Crystal record: Cs3KBr4 (Im-3m)

This crystal was modelled from TlBr (Pm-3m) by replacing Tl by K, then replacing 75% of the K by Cs in an ordered pattern.

We optimised the atoms and lattice with plane-wave PBE in VASP, keeping the symmetry. We then ran the hybrid HSE06@PBE (GPAW) and r2SCAN (GPAW) on the result. For comparison we relaxed it with the machine-learned potential SevenNet-l3i5.

Computing times, on virtual CPUs of a shared server
Method | k-points | One run
PBE (VASP) | 5×5×5 | not given
r2SCAN (GPAW) | 5×5×5 | 5.5 min on 2 CPUs
HSE06@PBE (GPAW) | 3×3×3 | 99 s on 4 CPUs
SevenNet-l3i5 | n/a | under 1 s on 1 CPU
One run is the wall time to compute the 8-atom cell from scratch, at fixed geometry with those k-points, plus any analysis of its bands, orbitals and charges, which differs between methods.

A machine-learned potential finds that this structure, once disturbed, distorts and gains at least 5 meV per atom. The formation energy's elemental references include the Br2 molecule.

The crystal is cubic (Im-3m). Its primitive cell in extended XYZ format, in Å:
8
Lattice="4.3244 4.3244 4.3244 -4.3244 4.3244 -4.3244 -4.3244 -4.3244 4.3244" pbc="T T T"
Br 2.162 2.162 2.162
Br -2.162 2.162 2.162
Br -2.162 -2.162 2.162
Br -2.162 2.162 -2.162
K 0 0 0
Cs -4.324 0 0
Cs 0 0 4.324
Cs 0 4.324 0

Cs has 8 Br at 3.75 Å; K has 8 Br at 3.75 Å.

At 0 K, PBE finds it unstable, with imaginary vibration at the zone centre (down to 30i cm⁻¹).

Property | Method and value
Band gap (eV) | PBE gives 3.92, HSE06@PBE gives 4.99, r2SCAN gives 4.60
Formation energy (eV/atom) | PBE gives −1.801, SevenNet-l3i5 gives −1.809
Volume per atom (Å³) | PBE gives 40.43, SevenNet-l3i5 gives 40.52
Bulk modulus (GPa) | PBE gives 13, SevenNet-l3i5 gives 14
Harmonic-mean electron mass (m_e) | PBE gives 0.371, r2SCAN gives 0.393
Harmonic-mean hole mass (m_e) | PBE gives 1.78, r2SCAN gives 1.85

In PBE the gap is direct in this ordered cell; the valence edge is mainly Br p.